Relaxed structures: MgHfZrZn

Films of MgHfZrZn with (110) faces were cut to different thicknesses. Each has the bulk's composition, and bare surfaces. The in-plane lattice was held at the bulk's, and all atoms relaxed.

MgHfZrZn (P4mm), relaxed in r2SCAN:
{"group": "P4mm", "cell": {"a": 3.119, "c": 8.289}, "sites": [["Hf", "1b", 0.5, 0.5, 0.2837], ["Mg", "1a", 0, 0, 0.998], ["Zn", "1b", 0.5, 0.5, 0.7884], ["Zr", "1a", 0, 0, 0.553]]}

MgHfZrZn (P4mm), relaxed in PBEsol:
{"group": "P4mm", "cell": {"a": 3.077, "c": 8.294}, "sites": [["Hf", "1b", 0.5, 0.5, 0.284], ["Mg", "1a", 0, 0, 0.9998], ["Zn", "1b", 0.5, 0.5, 0.7869], ["Zr", "1a", 0, 0, 0.5524]]}

MgHfZrZn (P4mm), relaxed in r2SCAN+SOC:
{"group": "P4mm", "cell": {"a": 3.119, "c": 8.28}, "sites": [["Hf", "1b", 0.5, 0.5, 0.2837], ["Mg", "1a", 0, 0, 0.9982], ["Zn", "1b", 0.5, 0.5, 0.7884], ["Zr", "1a", 0, 0, 0.5528]]}

The (110) surface of MgHfZrZn (P4mm), 4.4 Å film, relaxed in r2SCAN:
8
Lattice="8.2907 0 0 0 4.4099 0 0 0 15.1754" pbc="T T F"
Mg 8.244 2.205 6.438
Zr 3.735 2.205 6.54
Hf 5.954 0 6.649
Zn 1.774 0 6.673
Zn 1.774 2.205 8.503
Hf 5.954 2.205 8.527
Zr 3.735 0 8.636
Mg 8.244 0 8.738

The (110) surface of MgHfZrZn (P4mm), 4.4 Å film, relaxed in PBEsol:
8
Lattice="8.2937 0 0 0 4.3511 0 0 0 15.1754" pbc="T T F"
Mg 8.229 2.176 6.429
Zr 3.754 2.176 6.55
Zn 1.798 0 6.685
Hf 5.933 0 6.65
Zn 1.798 2.176 8.491
Hf 5.933 2.176 8.525
Zr 3.754 0 8.625
Mg 8.229 0 8.746

The (110) surface of MgHfZrZn (P4mm), 4.4 Å film, relaxed in r2SCAN+SOC:
8
Lattice="8.2794 0 0 0 4.4111 0 0 0 15.1754" pbc="T T F"
Mg 8.23 2.206 6.434
Zr 3.732 2.206 6.539
Hf 5.949 0 6.648
Zn 1.769 0 6.672
Zn 1.769 2.206 8.503
Hf 5.949 2.206 8.528
Zr 3.732 0 8.636
Mg 8.23 0 8.741

The (110) surface of MgHfZrZn (P4mm), 6.5 Å film, relaxed in r2SCAN:
12
Lattice="8.2907 0 0 0 4.4099 0 0 0 17.3508" pbc="T T F"
Mg 0.037 2.205 6.457
Zr 3.674 2.205 6.503
Zn 1.783 0 6.575
Hf 5.904 0 6.625
Zr 3.714 0 8.675
Mg 8.256 0 8.675
Zn 1.823 2.205 8.675
Hf 5.949 2.205 8.675
Hf 5.904 0 10.726
Zn 1.783 0 10.776
Zr 3.674 2.205 10.848
Mg 0.037 2.205 10.894

The (110) surface of MgHfZrZn (P4mm), 6.5 Å film, relaxed in PBEsol:
12
Lattice="8.2937 0 0 0 4.3511 0 0 0 17.3508" pbc="T T F"
Mg 0.021 2.176 6.439
Zr 3.685 2.176 6.547
Zn 1.798 0 6.6
Hf 5.894 0 6.663
Zr 3.717 0 8.675
Mg 8.252 0 8.675
Zn 1.816 2.176 8.675
Hf 5.973 2.176 8.675
Hf 5.894 0 10.688
Zn 1.798 0 10.751
Zr 3.685 2.176 10.804
Mg 0.021 2.176 10.911

The (110) surface of MgHfZrZn (P4mm), 6.5 Å film, relaxed in r2SCAN+SOC:
12
Lattice="8.2794 0 0 0 4.4111 0 0 0 17.3508" pbc="T T F"
Mg 0.034 2.206 6.456
Zr 3.672 2.206 6.503
Zn 1.78 0 6.573
Hf 5.899 0 6.624
Zr 3.709 0 8.675
Mg 8.243 0 8.675
Zn 1.819 2.206 8.675
Hf 5.939 2.206 8.675
Hf 5.899 0 10.727
Zn 1.78 0 10.778
Zr 3.672 2.206 10.848
Mg 0.034 2.206 10.895

The (110) surface of MgHfZrZn (P4mm), 8.7 Å film, relaxed in r2SCAN:
16
Lattice="8.2907 0 0 0 4.4099 0 0 0 19.5262" pbc="T T F"
Mg 0.025 2.205 6.442
Zr 3.664 2.205 6.538
Zn 1.771 0 6.559
Hf 5.941 0 6.582
Zr 3.725 0 8.649
Hf 5.949 2.205 8.598
Mg 8.272 0 8.656
Zn 1.774 2.205 8.658
Zn 1.774 0 10.868
Hf 5.949 0 10.928
Zr 3.725 2.205 10.877
Mg 8.272 2.205 10.87
Hf 5.941 2.205 12.944
Zr 3.664 0 12.988
Zn 1.771 2.205 12.967
Mg 0.025 0 13.084

The (110) surface of MgHfZrZn (P4mm), 8.7 Å film, relaxed in PBEsol:
16
Lattice="8.2937 0 0 0 4.3511 0 0 0 19.5262" pbc="T T F"
Mg 0.008 2.176 6.444
Zn 1.794 0 6.604
Hf 5.923 0 6.62
Zr 3.68 2.176 6.589
Hf 5.956 2.176 8.615
Zr 3.732 0 8.669
Mg 8.26 0 8.663
Zn 1.78 2.176 8.677
Zn 1.78 0 10.849
Hf 5.956 0 10.912
Zr 3.732 2.176 10.857
Mg 8.26 2.176 10.863
Zr 3.68 0 12.937
Zn 1.794 2.176 12.922
Hf 5.923 2.176 12.906
Mg 0.008 0 13.083

The (110) surface of MgHfZrZn (P4mm), 8.7 Å film, relaxed in r2SCAN+SOC:
16
Lattice="8.2794 0 0 0 4.4111 0 0 0 19.5262" pbc="T T F"
Mg 0.023 2.206 6.441
Zr 3.662 2.206 6.536
Zn 1.767 0 6.556
Hf 5.934 0 6.581
Zr 3.721 0 8.65
Hf 5.941 2.206 8.599
Mg 8.259 0 8.655
Zn 1.771 2.206 8.657
Zn 1.771 0 10.869
Hf 5.941 0 10.927
Zr 3.721 2.206 10.876
Mg 8.259 2.206 10.871
Hf 5.934 2.206 12.945
Zr 3.662 0 12.99
Zn 1.767 2.206 12.97
Mg 0.023 0 13.086

The (110) surface of MgHfZrZn (P4mm), 10.9 Å film, relaxed in r2SCAN:
20
Lattice="8.2907 0 0 0 4.4099 0 0 0 21.7015" pbc="T T F"
Mg 0.028 2.205 6.396
Zn 1.781 0 6.527
Zr 3.672 2.205 6.487
Hf 5.913 0 6.559
Zr 3.711 0 8.645
Mg 8.278 0 8.634
Zn 1.79 2.205 8.608
Hf 5.939 2.205 8.591
Zn 1.749 0 10.851
Hf 5.921 0 10.851
Mg 0.036 2.205 10.851
Zr 3.729 2.205 10.851
Zr 3.711 0 13.057
Mg 8.278 0 13.068
Zn 1.79 2.205 13.094
Hf 5.939 2.205 13.11
Hf 5.913 0 15.142
Zn 1.781 0 15.175
Zr 3.672 2.205 15.215
Mg 0.028 2.205 15.306

The (110) surface of MgHfZrZn (P4mm), 10.9 Å film, relaxed in PBEsol:
20
Lattice="8.2937 0 0 0 4.3511 0 0 0 21.7015" pbc="T T F"
Mg 0.011 2.176 6.419
Zn 1.805 0 6.588
Hf 5.89 0 6.616
Zr 3.683 2.176 6.563
Zn 1.795 2.176 8.647
Hf 5.953 2.176 8.628
Zr 3.718 0 8.689
Mg 8.264 0 8.655
Zn 1.757 0 10.851
Hf 5.937 0 10.851
Mg 0.019 2.176 10.851
Zr 3.733 2.176 10.851
Zr 3.718 0 13.012
Mg 8.264 0 13.047
Zn 1.795 2.176 13.054
Hf 5.953 2.176 13.074
Zn 1.805 0 15.114
Hf 5.89 0 15.086
Zr 3.683 2.176 15.139
Mg 0.011 2.176 15.283

The (110) surface of MgHfZrZn (P4mm), 10.9 Å film, relaxed in r2SCAN+SOC:
20
Lattice="8.2794 0 0 0 4.4111 0 0 0 21.7015" pbc="T T F"
Mg 0.025 2.206 6.394
Zn 1.777 0 6.526
Zr 3.67 2.206 6.485
Hf 5.907 0 6.559
Zr 3.706 0 8.645
Mg 8.265 0 8.634
Zn 1.787 2.206 8.606
Hf 5.931 2.206 8.593
Zn 1.746 0 10.851
Hf 5.916 0 10.851
Mg 0.034 2.206 10.851
Zr 3.726 2.206 10.851
Zr 3.706 0 13.057
Mg 8.265 0 13.068
Zn 1.787 2.206 13.095
Hf 5.931 2.206 13.109
Hf 5.907 0 15.143
Zn 1.777 0 15.176
Zr 3.67 2.206 15.216
Mg 0.025 2.206 15.307
